Relaxed structures: SrIrZnO5

One point defect at a time was put into SrIrZnO5: O vacancy (site 2 of 3); Zn vacancy; Sr-on-Zn antisite. The perfect cell has 32 atoms. Its lattice was held, and the atoms relaxed.

SrIrZnO5 (C2/c), spin-polarized, relaxed in r2SCAN:
{"group": "C2/c", "cell": {"a": 6.67, "b": 9.375, "c": 7.292, "beta": 112.04}, "sites": [["Ir", "4a", 0, 0, 0], ["O", "4e", 0, 0.0682, 0.25], ["O", "8f", 0.0987, 0.1895, 0.5916], ["O", "8f", 0.2041, 0.4432, 0.9311], ["Sr", "4e", 0, 0.336, 0.25], ["Zn", "4e", 0, 0.3111, 0.75]]}

SrIrZnO5 (C2/c), spin-polarized, relaxed in PBEsol (doubtful):
{"group": "C2/c", "cell": {"a": 6.576, "b": 9.337, "c": 7.225, "beta": 111.74}, "sites": [["Ir", "4a", 0, 0, 0], ["O", "4e", 0, 0.0669, 0.25], ["O", "8f", 0.0998, 0.1918, 0.5881], ["O", "8f", 0.2009, 0.443, 0.9351], ["Sr", "4e", 0, 0.3379, 0.25], ["Zn", "4e", 0, 0.3105, 0.75]]}

A neutral O vacancy (site 2 of 3) in SrIrZnO5 (C2/c), 32-atom cell, spin-polarized, relaxed in r2SCAN (doubtful):
31
Lattice="6.6694 0 0.0982 -0.4988 -4.6876 -6.7676 -0.4988 4.6876 -6.7676" pbc="T T T"
O 4.912 -0.641 -11.76
O 3.822 1.756 -10.788
O 2.454 -0.583 -10.432
Ir 4.282 0.031 -10.061
O -0.568 0.589 -9.757
O 4.702 -1.735 -9.367
Sr 3.782 3.25 -8.75
Zn 3.515 -2.915 -8.439
Sr 0.244 -1.557 -8.437
Zn 0.201 1.815 -8.432
O 3.634 0.692 -8.329
O 4.414 -4.195 -7.275
O 1.159 0.578 -7.271
O 2.438 -1.943 -7.186
O 5.719 2.827 -7.21
Ir 2.834 -0.119 -6.793
Ir 6.15 4.67 -6.69
O 1.294 4.146 -6.271
O -0.13 -2.889 -6.217
O 4.596 -0.409 -6.146
O 2.028 -0.703 -5.083
Zn 5.47 -1.77 -5.039
Sr 1.994 -3.181 -4.901
Zn 1.892 3.097 -4.861
Sr 5.377 1.552 -4.789
O 0.962 1.732 -4.053
O 6.266 -0.616 -3.663
Ir 1.44 -0.045 -3.393
O 3.256 0.622 -3.056
O 1.899 -1.764 -2.683
O 0.794 0.598 -1.693

A neutral O vacancy (site 2 of 3) in SrIrZnO5 (C2/c), 32-atom cell, spin-polarized, relaxed in PBEsol (doubtful):
31
Lattice="6.5755 0 0.1079 -0.5024 -4.6687 -6.7201 -0.5024 4.6687 -6.7201" pbc="T T T"
O 4.75 -0.644 -11.697
O 3.726 1.765 -10.708
O 2.374 -0.601 -10.288
Ir 4.211 0.04 -9.989
O -0.54 0.605 -9.74
O 4.668 -1.733 -9.313
Sr 3.724 3.232 -8.687
Zn 3.472 -2.895 -8.4
Sr 0.282 -1.531 -8.434
Zn 0.152 1.822 -8.367
O 3.573 0.67 -8.26
O 4.317 -4.198 -7.23
O 1.116 0.597 -7.186
O 2.421 -1.963 -7.102
O 5.584 2.787 -7.109
Ir 2.776 -0.131 -6.735
O -0.128 -2.827 -6.235
O 1.244 4.143 -6.196
O 4.535 -0.397 -6.098
Zn 5.4 -1.761 -4.992
O 1.982 -0.71 -5.043
Sr 1.914 -3.178 -4.819
Zn 1.906 3.067 -4.837
Sr 5.285 1.539 -4.75
O 0.944 1.722 -4.033
O 6.145 -0.624 -3.59
Ir 1.416 -0.043 -3.35
O 3.241 0.624 -3.062
O 1.882 -1.771 -2.649
O 0.814 0.607 -1.662
Ir 6.538 -0.005 0.087

A neutral Zn vacancy in SrIrZnO5 (C2/c), 32-atom cell, spin-polarized, relaxed in r2SCAN:
31
Lattice="6.6694 0 0.0982 -0.4988 -4.6876 -6.7676 -0.4988 4.6876 -6.7676" pbc="T T T"
O 4.744 -0.688 -11.851
O 3.731 1.762 -10.7
O 2.408 -0.57 -10.485
Ir 4.229 -0.024 -10.115
O -0.701 0.521 -9.934
O 4.672 -1.763 -9.46
Zn 3.545 -2.86 -8.398
Sr 0.21 -1.394 -8.447
O 3.545 0.582 -8.398
Sr 3.545 3.091 -8.398
O 5.851 3.01 -7.405
O 4.412 -4.162 -7.27
O 2.417 -1.763 -7.336
O 1.122 0.521 -6.961
Ir 2.861 -0.024 -6.681
O 4.682 -0.57 -6.311
O -0.193 -2.925 -6.127
O 3.359 1.762 -6.096
O 1.181 4.17 -6.145
Sr 5.763 1.506 -5.331
Zn 5.333 -1.791 -4.983
Zn 2.255 2.896 -5.046
O 2.346 -0.688 -4.945
Sr 1.826 -3.181 -4.697
O -0.262 -0.517 -3.981
O 1.112 1.762 -4
Ir 1.452 -0.007 -3.316
O 3.176 0.525 -2.759
O 1.737 -1.678 -2.624
O 0.709 0.728 -1.68
Ir 6.635 -0.007 0.055

A neutral Zn vacancy in SrIrZnO5 (C2/c), 32-atom cell, spin-polarized, relaxed in PBEsol (doubtful):
31
Lattice="6.5755 0 0.1079 -0.5024 -4.6687 -6.7201 -0.5024 4.6687 -6.7201" pbc="T T T"
O 4.713 -0.693 -11.75
O 3.661 1.79 -10.58
O 2.38 -0.569 -10.407
Ir 4.174 -0.024 -10.017
O -0.682 0.522 -9.835
O 4.625 -1.81 -9.426
Sr 0.194 -1.4 -8.387
Zn 3.482 -2.854 -8.333
O 3.482 0.594 -8.333
Sr 3.482 3.102 -8.333
O 5.779 2.987 -7.348
O 4.296 -4.151 -7.155
O 2.338 -1.81 -7.239
O 1.07 0.522 -6.938
Ir 2.79 -0.024 -6.648
O 4.584 -0.569 -6.258
O -0.187 -2.906 -6.086
O 3.303 1.79 -6.086
O 1.215 4.179 -6.124
Sr 5.616 1.503 -5.233
Zn 2.203 2.889 -5.025
Zn 5.263 -1.779 -4.92
O 2.251 -0.693 -4.916
Sr 1.85 -3.166 -4.712
O 1.078 1.762 -3.967
O 6.251 -0.489 -3.821
Ir 1.418 -0.009 -3.297
O 3.17 0.518 -2.791
O 1.687 -1.682 -2.598
O 0.696 0.71 -1.667
Ir 6.55 -0.009 0.072

A neutral Sr-on-Zn antisite in SrIrZnO5 (C2/c), 32-atom cell, spin-polarized, relaxed in r2SCAN:
32
Lattice="6.6694 0 0.0982 -0.4988 -4.6876 -6.7676 -0.4988 4.6876 -6.7676" pbc="T T T"
Ir 5.607 0.014 -13.404
O 4.718 -0.651 -11.823
O 3.909 1.799 -10.712
O 2.372 -0.479 -10.498
Ir 4.211 0.008 -10.103
O -0.622 0.29 -9.983
O 4.628 -1.761 -9.465
Zn 3.545 -2.848 -8.398
Sr 0.21 -1.668 -8.447
O 3.545 0.709 -8.398
Sr 0.21 1.695 -8.447
Sr 3.545 3.285 -8.398
O 2.462 -1.761 -7.331
O 5.551 2.995 -7.164
O 4.357 -4.02 -7.122
O 1.042 0.29 -6.912
Ir 2.878 0.008 -6.693
O 4.718 -0.479 -6.298
O 1.199 4.071 -6.292
O -0.05 -2.925 -6.116
O 3.181 1.799 -6.085
Sr 2.251 -3.166 -5.195
Zn 5.485 -1.742 -5.049
O 2.372 -0.651 -4.973
Zn 2.103 2.945 -4.98
Sr 5.337 1.521 -4.834
O 0.969 1.763 -4.011
O -0.28 -0.617 -3.835
Ir 1.483 0.014 -3.392
O 2.038 -1.693 -2.864
O 3.231 0.667 -2.907
O 0.709 0.59 -1.68

A neutral Sr-on-Zn antisite in SrIrZnO5 (C2/c), 32-atom cell, spin-polarized, relaxed in PBEsol (doubtful):
32
Lattice="6.5755 0 0.1079 -0.5024 -4.6687 -6.7201 -0.5024 4.6687 -6.7201" pbc="T T T"
Ir 5.519 0.019 -13.286
O 4.654 -0.661 -11.712
O 3.841 1.807 -10.605
O 2.308 -0.497 -10.395
Ir 4.147 0.004 -10.026
O -0.605 0.302 -9.887
O 4.569 -1.772 -9.394
Sr 0.194 -1.647 -8.387
Sr 0.194 1.738 -8.387
Zn 3.482 -2.85 -8.333
O 3.482 0.682 -8.333
Sr 3.482 3.326 -8.333
O 2.395 -1.772 -7.271
O 5.437 2.981 -7.077
O 4.247 -3.984 -6.999
O 0.993 0.302 -6.887
Ir 2.817 0.004 -6.639
O 4.656 -0.497 -6.271
O 1.244 4.048 -6.319
O -0.022 -2.906 -6.061
O 3.122 1.807 -6.06
Sr 2.264 -3.193 -5.19
Zn 5.424 -1.732 -4.992
O 2.31 -0.661 -4.954
Zn 2.042 2.937 -4.953
Sr 5.202 1.476 -4.755
O 0.912 1.762 -3.992
O 6.222 -0.621 -3.627
Ir 1.444 0.019 -3.38
O 2.029 -1.688 -2.869
O 3.219 0.685 -2.946
O 0.696 0.582 -1.667
